Magnetic moments of Pb2MnSn2O8 (P21/m)

The starting structure is that of Pb2MnV2O8 (P21/m), with V replaced by Sn.

VASP relaxed the atoms and the lattice in PBE+U, with PBE PAW potentials (O, Mn_pv, Sn_d, Pb_d), a 520 eV cutoff, Gaussian smearing of 0.05 eV, U = 3.9 eV on Mn d and 3×4×3 k-points along the computed cell's own vectors. r2SCAN was run once at that geometry, with no U, from the same starting spins. The spins are collinear and spin–orbit coupling is left out, so no moment has an orbital part. An atom's moment is the part within a sphere round it, so the atoms' moments needn't add up to the cell's. In a test, such moments on V to Ni lay typically 0.2 to 0.4 μB from measured ordered moments. In a test, a search of spin orders like the one below ended with antiparallel spins for three in four known antiferromagnets, and with parallel ones for seven in eight ferromagnets.

Computing times, on virtual CPUs of a shared server
Method | k-points | Work | Runs | Total CPU time
PBE+U (VASP) | 3×4×3 | 1 cell of 26 atoms, relaxed | 13 | 7.8 h
r2SCAN (VASP) | 3×4×3 | 1 cell of 26 atoms, fixed geometry | 1 | 84 min
A total includes any relaxation, mostly from another method's geometry, and further runs for band edges, spin states, other properties or references, whose cells and meshes can differ.

A machine-learned potential finds that the relaxed structure, once disturbed, distorts and gains about 40 meV per atom or more. The PBE+U formation energy is against the pure elements, each relaxed by the same method but with no U on Mn. It includes the fitted corrections of Wang et al. (2021) that the Materials Project uses: −0.687 eV for each O and −1.668 eV for each Mn. In a test on known compounds, such values lay typically 0.05 eV per atom from measured enthalpies, and over 0.18 in one case of ten. It doesn't show whether the crystal is stable against other compounds.

The crystal is monoclinic (P21/m). Its 26-atom cell in POSCAR format:
Pb2MnSn2O8
1.0
7.4045 0 0.2576
0 6.3739 0
-3.167 0 8.488
O Mn Sn Pb
16 2 4 4
Direct
0.1991 0.75 0.0384
0.8009 0.25 0.9616
0.5361 0.75 0.9825
0.4639 0.25 0.0175
0.0142 0.75 0.561
0.9858 0.25 0.439
0.3282 0.75 0.3833
0.6718 0.25 0.6167
0.5886 0.4974 0.3084
0.4114 0.5026 0.6916
0.4114 0.9974 0.6916
0.5886 0.0026 0.3084
0.9333 0.5318 0.1913
0.0667 0.4682 0.8087
0.0667 0.0318 0.8087
0.9333 0.9682 0.1913
0.5 0.5 0.5
0.5 0 0.5
0.0418 0.75 0.3547
0.9582 0.25 0.6453
0.4647 0.75 0.18
0.5353 0.25 0.82
0.2489 0.75 0.7916
0.7511 0.25 0.2084
0.8516 0.75 0.9615
0.1484 0.25 0.0385

Spin moments in μB, in the same order of atoms:
PBE+U: 0.00 0.00 0.00 0.00 0.00 0.00 0.00 0.00 −0.01 −0.01 0.01 0.01 0.01 0.01 −0.01 −0.01 4.52 −4.52 0.00 0.00 0.00 0.00 0.00 0.00 0.00 0.00
r2SCAN: 0.00 0.00 0.00 0.00 0.00 0.00 0.00 0.00 0.00 0.00 0.00 0.00 0.01 0.01 −0.01 −0.01 4.37 −4.37 0.00 0.00 0.00 0.00 0.00 0.00 0.00 0.00

Net spin moment of the 26-atom cell: PBE+U gives 0.00 μB, r2SCAN gives 0.00 μB
Formation energy: PBE+U gives −1.624 eV/atom
Volume: PBE+U gives 15.61 Å³ per atom

In PBE+U the state given has antiparallel spins that cancel, and a gap at the computed k-points. Its spins started with sizes of 5 μB on Mn. The crystal was first relaxed from a start with parallel spins, and one other pattern of signs was then tried at that geometry. That lay 48 meV per atom of Mn below the first state, so it was relaxed in its turn and is the one given. The first had parallel spins, with a net moment of 10.00 μB for this cell. An order that wasn't tried may lie lower. The relaxation kept the symmetry of the atoms and their starting spins. Any distortions of under 0.02 Å were then averaged out.